Crystal record: FePdNi2 (I4/mmm)

The starting structure is that of Ni3Fe (I4/mmm), with 1/3 of the Ni replaced by Pd in one ordered arrangement.

Structure relaxed by PBEsol in the program VASP. Relaxed separately: the machine-learned potential MACE-MPA-0.

Computing times, on virtual CPUs of a shared AMD EPYC server
Method | k-points | One run
PBEsol (VASP) | 15×15×15 | 2.2 min on 4 CPUs
MACE-MPA-0 | n/a | under 1 s on 1 CPU
One run is the wall time to compute the 4-atom cell from scratch, at fixed geometry with those k-points, plus any analysis of its bands, orbitals and charges, which differs between methods.

The Fermi velocity is from interpolated bands, which at times puts it 10 to 20% too low. The density of states is a broadened average over interpolated bands, and can be 20% or more from the value at the Fermi level itself. Bulk FePdNi2 was computed with parallel spins. At its relaxed geometry under PBEsol, one antiparallel start ends about 60 meV per magnetic atom higher, and no other order was tried.

Tetragonal, I4/mmm (No. 139), with a = 3.630 Å, c = 7.149 Å
Fe 2a (0, 0, 0)
Ni 4d (0, 1/2, 1/4)
Pd 2b (0, 0, 1/2)

At 0 K, PBEsol finds no imaginary vibration at the zone centre.

Property | PBEsol | MACE-MPA-0
Formation energy (eV/atom) | −0.032 | −0.044
Spin moment per atom (μB) | 1.09 | n/a
Volume per atom (Å³) | 11.78 | 12.42
Bulk modulus (GPa) | n/a | 185
Density of states at E_F (states/eV per atom) | 0.91 | n/a
Highest phonon at Γ (cm⁻¹) | 257 | 229
Mean Fermi velocity (10⁵ m/s) | 2.7 | n/a

It has no band gap in PBEsol.